Relaxed structures: WMo2S2Se4

In WMo2S2Se4, every Mo atom was replaced by Ti, V, Ta or Re. Each began in the structure of WMo2S2Se4, and the atoms and the lattice relaxed within its symmetry.

WMo2S2Se4 (Cm), relaxed in HSE06+D3(BJ):
{"group": "Cm", "cell": {"a": 15.381, "b": 3.201, "c": 7.161, "beta": 112.15}, "sites": [["Mo", "2a", 0.223, 0, 0.4457], ["Mo", "2a", 0.3908, 0.5, 0.7817], ["S", "2a", 0.3883, 0, 0.027], ["S", "2a", 0.4994, 0, 0.7495], ["Se", "2a", 0.0504, 0, 0.3731], ["Se", "2a", 0.1699, 0, 0.0698], ["Se", "2a", 0.2192, 0.5, 0.7081], ["Se", "2a", 0.3392, 0.5, 0.407], ["W", "2a", 0.0524, 0.5, 0.1065]]}

WTi2S2Se4 (Cm), relaxed in rVV10:
{"group": "Cm", "cell": {"a": 15.869, "b": 3.401, "c": 7.409, "beta": 108.54}, "sites": [["S", "2a", 0.001, 0.5, 0.7528], ["S", "2a", 0.3881, 0, 0.0265], ["Se", "2a", 0.048, 0, 0.3623], ["Se", "2a", 0.1663, 0, 0.0701], ["Se", "2a", 0.2222, 0.5, 0.7021], ["Se", "2a", 0.3394, 0.5, 0.4166], ["Ti", "2a", 0.2215, 0, 0.4421], ["Ti", "2a", 0.398, 0.5, 0.796], ["W", "2a", 0.0482, 0.5, 0.0999]]}

WTi2S2Se4 (Cm), relaxed in HSE06+D3(BJ):
{"group": "Cm", "cell": {"a": 15.312, "b": 3.292, "c": 7.127, "beta": 108.08}, "sites": [["S", "2a", 0.1139, 0.5, 0.9702], ["S", "2a", 0.4977, 0, 0.2527], ["Se", "2a", 0.1595, 0, 0.5871], ["Se", "2a", 0.279, 0, 0.2937], ["Se", "2a", 0.3325, 0.5, 0.9324], ["Se", "2a", 0.4524, 0.5, 0.6336], ["Ti", "2a", 0.1022, 0, 0.2045], ["Ti", "2a", 0.2777, 0.5, 0.5559], ["W", "2a", 0.4525, 0, 0.9016]]}

WV2S2Se4 (Cm), spin-polarized, relaxed in rVV10:
{"group": "Cm", "cell": {"a": 15.791, "b": 3.314, "c": 7.347, "beta": 110.82}, "sites": [["S", "2a", 0.3881, 0, 0.0195], ["S", "2a", 0.4963, 0, 0.7506], ["Se", "2a", 0.0516, 0, 0.3704], ["Se", "2a", 0.1692, 0, 0.0738], ["Se", "2a", 0.2241, 0.5, 0.6998], ["Se", "2a", 0.3368, 0.5, 0.4192], ["V", "2a", 0.2209, 0, 0.4414], ["V", "2a", 0.3952, 0.5, 0.7909], ["W", "2a", 0.0504, 0.5, 0.1028]]}

WV2S2Se4 (Cm), spin-polarized, relaxed in HSE06+D3(BJ):
{"group": "Cm", "cell": {"a": 15.247, "b": 3.204, "c": 7.091, "beta": 110.74}, "sites": [["S", "2a", 0.003, 0.5, 0.2536], ["S", "2a", 0.1139, 0.5, 0.9784], ["Se", "2a", 0.1612, 0, 0.5841], ["Se", "2a", 0.2771, 0, 0.2959], ["Se", "2a", 0.3299, 0.5, 0.9289], ["Se", "2a", 0.4491, 0.5, 0.6262], ["V", "2a", 0.106, 0, 0.2116], ["V", "2a", 0.2767, 0.5, 0.5546], ["W", "2a", 0.4505, 0, 0.8983]]}

WTa2S2Se4 (Cm), relaxed in rVV10:
{"group": "Cm", "cell": {"a": 16.243, "b": 3.405, "c": 7.476, "beta": 111.29}, "sites": [["S", "2a", 0.1066, 0.5, 0.9674], ["S", "2a", 0.4993, 0, 0.2438], ["Se", "2a", 0.1638, 0, 0.5857], ["Se", "2a", 0.276, 0, 0.2949], ["Se", "2a", 0.3343, 0.5, 0.9393], ["Se", "2a", 0.4522, 0.5, 0.6316], ["Ta", "2a", 0.1032, 0, 0.206], ["Ta", "2a", 0.2865, 0.5, 0.5731], ["W", "2a", 0.4455, 0, 0.8899]]}

WTa2S2Se4 (Cm), relaxed in HSE06+D3(BJ):
{"group": "Cm", "cell": {"a": 15.583, "b": 3.307, "c": 7.157, "beta": 110.3}, "sites": [["S", "2a", 0.003, 0.5, 0.752], ["S", "2a", 0.3917, 0, 0.0382], ["Se", "2a", 0.0459, 0, 0.373], ["Se", "2a", 0.1673, 0, 0.0553], ["Se", "2a", 0.2224, 0.5, 0.7086], ["Se", "2a", 0.3376, 0.5, 0.4103], ["Ta", "2a", 0.2128, 0, 0.4253], ["Ta", "2a", 0.397, 0.5, 0.7946], ["W", "2a", 0.0548, 0.5, 0.111]]}

WRe2S2Se4 (Cm), relaxed in rVV10:
{"group": "Cm", "cell": {"a": 16.182, "b": 3.205, "c": 7.572, "beta": 110.5}, "sites": [["Re", "2a", 0.2053, 0, 0.41], ["Re", "2a", 0.4022, 0.5, 0.8052], ["S", "2a", 0.0026, 0.5, 0.7612], ["S", "2a", 0.3925, 0, 0.0313], ["Se", "2a", 0.0448, 0, 0.3691], ["Se", "2a", 0.1694, 0, 0.0603], ["Se", "2a", 0.2286, 0.5, 0.691], ["Se", "2a", 0.3341, 0.5, 0.4327], ["W", "2a", 0.0532, 0.5, 0.1076]]}

WRe2S2Se4 (Cm), relaxed in HSE06+D3(BJ):
{"group": "Cm", "cell": {"a": 15.51, "b": 3.1, "c": 7.253, "beta": 109.32}, "sites": [["Re", "2a", 0.2054, 0, 0.4097], ["Re", "2a", 0.4019, 0.5, 0.8048], ["S", "2a", 0.0046, 0.5, 0.7572], ["S", "2a", 0.3905, 0, 0.036], ["Se", "2a", 0.0433, 0, 0.373], ["Se", "2a", 0.171, 0, 0.0566], ["Se", "2a", 0.2276, 0.5, 0.6933], ["Se", "2a", 0.3356, 0.5, 0.4307], ["W", "2a", 0.0528, 0.5, 0.107]]}

WV2S2Se4 (Cm), held on the lattice of WMo2S2Se4, spin-polarized, relaxed in r2SCAN+D3(BJ):
{"group": "Cm", "cell": {"a": 15.913, "b": 3.261, "c": 7.424, "beta": 113.37}, "sites": [["S", "2a", 0.3897, 0, 0.0149], ["S", "2a", 0.4941, 0, 0.7537], ["Se", "2a", 0.0537, 0, 0.3645], ["Se", "2a", 0.1667, 0, 0.0784], ["Se", "2a", 0.226, 0.5, 0.6976], ["Se", "2a", 0.3353, 0.5, 0.4235], ["V", "2a", 0.2225, 0, 0.4447], ["V", "2a", 0.3945, 0.5, 0.7891], ["W", "2a", 0.0502, 0.5, 0.1019]]}

WV2S2Se4 (Cm), held on the lattice of WMo2S2Se4, spin-polarized, relaxed in rVV10:
{"group": "Cm", "cell": {"a": 16.065, "b": 3.314, "c": 7.489, "beta": 112.86}, "sites": [["S", "2a", 0.3896, 0, 0.0158], ["S", "2a", 0.4945, 0, 0.7533], ["Se", "2a", 0.0531, 0, 0.367], ["Se", "2a", 0.1678, 0, 0.0769], ["Se", "2a", 0.2255, 0.5, 0.6974], ["Se", "2a", 0.3353, 0.5, 0.4222], ["V", "2a", 0.2211, 0, 0.442], ["V", "2a", 0.3951, 0.5, 0.7905], ["W", "2a", 0.0508, 0.5, 0.103]]}

WV2S2Se4 (Cm), held on the lattice of WMo2S2Se4, spin-polarized, relaxed in HSE06+D3(BJ):
{"group": "Cm", "cell": {"a": 15.367, "b": 3.201, "c": 7.164, "beta": 112.12}, "sites": [["S", "2a", 0.3868, 0, 0.0192], ["S", "2a", 0.496, 0, 0.7478], ["Se", "2a", 0.0516, 0, 0.372], ["Se", "2a", 0.1695, 0, 0.073], ["Se", "2a", 0.2235, 0.5, 0.7029], ["Se", "2a", 0.338, 0.5, 0.4174], ["V", "2a", 0.2235, 0, 0.4461], ["V", "2a", 0.3938, 0.5, 0.7878], ["W", "2a", 0.0499, 0.5, 0.1021]]}
